Relaxed structures: Hf3TiN4

In Hf3TiN4, every Ti atom was replaced by V, Zr or Mo. Each began in the structure of Hf3TiN4, and the atoms and the lattice relaxed within its symmetry.

Hf3TiN4 (Pmm2), relaxed in PBEsol (our DFT code):
{"group": "Pmm2", "cell": {"a": 3.083, "b": 5.325, "c": 5.33}, "sites": [["Hf", "1a", 0, 0, 0.667], ["Hf", "1b", 0, 0.5, 0.3319], ["Hf", "1d", 0.5, 0.5, 0.8356], ["N", "2g", 0, 0.2445, 0.0041], ["N", "2h", 0.5, 0.2467, 0.4958], ["Ti", "1c", 0.5, 0, 0.1657]]}

Hf3TiN4 (Pmm2), relaxed in r2SCAN+rVV10 (VASP):
{"group": "Pmm2", "cell": {"a": 3.088, "b": 5.344, "c": 5.34}, "sites": [["Hf", "1a", 0, 0, 0.6672], ["Hf", "1b", 0, 0.5, 0.3321], ["Hf", "1d", 0.5, 0.5, 0.8355], ["N", "2g", 0, 0.2461, 0.003], ["N", "2h", 0.5, 0.2474, 0.4971], ["Ti", "1c", 0.5, 0, 0.165]]}

Hf3VN4 (Pmm2), relaxed in PBEsol (our DFT code):
{"group": "Pmm2", "cell": {"a": 3.046, "b": 5.351, "c": 5.26}, "sites": [["Hf", "1a", 0, 0, 0.6667], ["Hf", "1b", 0, 0.5, 0.3318], ["Hf", "1d", 0.5, 0.5, 0.8357], ["N", "2g", 0, 0.2411, 0.0074], ["N", "2h", 0.5, 0.2444, 0.4932], ["V", "1c", 0.5, 0, 0.1646]]}

Hf3VN4 (Pmm2), relaxed in r2SCAN+rVV10 (VASP):
{"group": "Pmm2", "cell": {"a": 3.05, "b": 5.374, "c": 5.269}, "sites": [["Hf", "1a", 0, 0, 0.6672], ["Hf", "1b", 0, 0.5, 0.3318], ["Hf", "1d", 0.5, 0.5, 0.8356], ["N", "2g", 0, 0.2434, 0.0057], ["N", "2h", 0.5, 0.2456, 0.4955], ["V", "1c", 0.5, 0, 0.1632]]}

Hf3ZrN4 (Pmm2), relaxed in PBEsol (our DFT code):
{"group": "Pmm2", "cell": {"a": 3.135, "b": 5.406, "c": 5.432}, "sites": [["Hf", "1a", 0, 0, 0.6669], ["Hf", "1b", 0, 0.5, 0.333], ["Hf", "1d", 0.5, 0.5, 0.8336], ["N", "2g", 0, 0.2519, 0.9974], ["N", "2h", 0.5, 0.2512, 0.5025], ["Zr", "1c", 0.5, 0, 0.1665]]}

Hf3ZrN4 (Pmm2), relaxed in r2SCAN+rVV10 (VASP):
{"group": "Pmm2", "cell": {"a": 3.141, "b": 5.425, "c": 5.443}, "sites": [["Hf", "1a", 0, 0, 0.6667], ["Hf", "1b", 0, 0.5, 0.3326], ["Hf", "1d", 0.5, 0.5, 0.834], ["N", "2g", 0, 0.2528, 0.996], ["N", "2h", 0.5, 0.2519, 0.5039], ["Zr", "1c", 0.5, 0, 0.1668]]}

Hf3MoN4 (Pmm2), relaxed in PBEsol (our DFT code):
{"group": "Pmm2", "cell": {"a": 3.043, "b": 5.484, "c": 5.258}, "sites": [["Hf", "1a", 0, 0, 0.6669], ["Hf", "1b", 0, 0.5, 0.3331], ["Hf", "1d", 0.5, 0.5, 0.8341], ["Mo", "1c", 0.5, 0, 0.164], ["N", "2g", 0, 0.2439, 0.0055], ["N", "2h", 0.5, 0.2453, 0.4954]]}

Hf3MoN4 (Pmm2), relaxed in r2SCAN+rVV10 (VASP):
{"group": "Pmm2", "cell": {"a": 3.048, "b": 5.511, "c": 5.264}, "sites": [["Hf", "1a", 0, 0, 0.6674], ["Hf", "1b", 0, 0.5, 0.3331], ["Hf", "1d", 0.5, 0.5, 0.8345], ["Mo", "1c", 0.5, 0, 0.1629], ["N", "2g", 0, 0.2458, 0.0037], ["N", "2h", 0.5, 0.2461, 0.4973]]}

Hf3ZrN4 (Pmm2), held on the lattice of Hf3TiN4, relaxed in r2SCAN (our DFT code):
{"group": "Pmm2", "cell": {"a": 3.099, "b": 5.362, "c": 5.359}, "sites": [["Hf", "1a", 0, 0, 0.6668], ["Hf", "1b", 0, 0.5, 0.3329], ["Hf", "1d", 0.5, 0.5, 0.8337], ["N", "2g", 0, 0.2522, 0.9971], ["N", "2h", 0.5, 0.2514, 0.5028], ["Zr", "1c", 0.5, 0, 0.1666]]}

Hf3ZrN4 (Pmm2), held on the lattice of Hf3TiN4, relaxed in PBEsol (our DFT code):
{"group": "Pmm2", "cell": {"a": 3.083, "b": 5.325, "c": 5.33}, "sites": [["Hf", "1a", 0, 0, 0.6669], ["Hf", "1b", 0, 0.5, 0.3331], ["Hf", "1d", 0.5, 0.5, 0.8336], ["N", "2g", 0, 0.2518, 0.9977], ["N", "2h", 0.5, 0.2511, 0.5023], ["Zr", "1c", 0.5, 0, 0.1665]]}

Hf3ZrN4 (Pmm2), held on the lattice of Hf3TiN4, relaxed in r2SCAN+rVV10 (VASP):
{"group": "Pmm2", "cell": {"a": 3.088, "b": 5.344, "c": 5.34}, "sites": [["Hf", "1a", 0, 0, 0.6667], ["Hf", "1b", 0, 0.5, 0.3328], ["Hf", "1d", 0.5, 0.5, 0.8338], ["N", "2g", 0, 0.2526, 0.9964], ["N", "2h", 0.5, 0.2517, 0.5035], ["Zr", "1c", 0.5, 0, 0.1668]]}
